LuCN2F (Cmcm)

This crystal was derived from LaCN2F (Cmcm) by replacing La by Lu.

How was it computed?
VASP relaxed the cell in r2SCAN, with PBE PAW potentials (C, N, F, Lu), a 520 eV cutoff, Gaussian smearing of 0.02 eV. That geometry also served for the hybrid HSE06 (VASP).

Computing times, on virtual CPUs of a shared Intel Xeon server
Method | k-points | One run
r2SCAN (VASP) | 7×7×3 | 2.9 min on 4 CPUs
mBJ (VASP) | 7×7×3 | 5.4 min on 1 CPU
TASK (VASP) | 7×7×3 | 22 min on 2 CPUs
HSE06 (VASP) | 4×4×2 | 4.8 min on 16 CPUs
One run is the wall time to compute the 10-atom cell from scratch, at fixed geometry with those k-points, plus any analysis of its bands, orbitals and charges, which differs between methods.

The formation energy's elemental references include diamond-cubic C. The thermal expansion is from quasi-harmonic theory to first order, for the perfect crystal. Against 74 measured crystals, r2SCAN's mean coefficient was typically 10% off, and one time in ten 30% or more. PBEsol's was no worse, at 9% and 21%. The phonons were computed in supercells, with k-meshes of their own. The learned potential's expansion is only a rough guide: typically 10% off PBEsol's, and at times a third or more.

What does the calculation predict?
Property | r2SCAN | HSE06
Band gap (eV) | 3.43 | 4.25
Formation energy (eV/atom) | −1.857 | n/a
Volume per atom (Å³) | 11.27 | n/a
Mean linear thermal expansion coefficient at 300 K (10⁻⁶/K) | 11.3 | n/a

In r2SCAN the gap is direct; the valence edge is mainly N p; the conduction edge is mainly Lu d and C p. The machine-learned potential PET-OMAD-S disagrees on the mean linear thermal expansion coefficient at 300 K, giving 0.8 × 10⁻⁶/K.

What is known of its stability?
At 0 K, r2SCAN finds no imaginary vibration at the zone centre.

Where are the atoms?
The crystal is orthorhombic (Cmcm). Its primitive cell in extended XYZ format, in Å:
10
Lattice="1.6995 -4.5299 0 1.6995 4.5299 0 0 0 7.3183" pbc="T T T"
C 0 0 0
C 0 0 3.659
N 1.7 -3.374 4.064
N 1.7 3.374 3.254
N 1.7 3.374 0.405
N 1.7 -3.374 6.914
F 1.7 1.024 1.83
F 1.7 -1.024 5.489
Lu 1.7 -2.093 1.83
Lu 1.7 2.093 5.489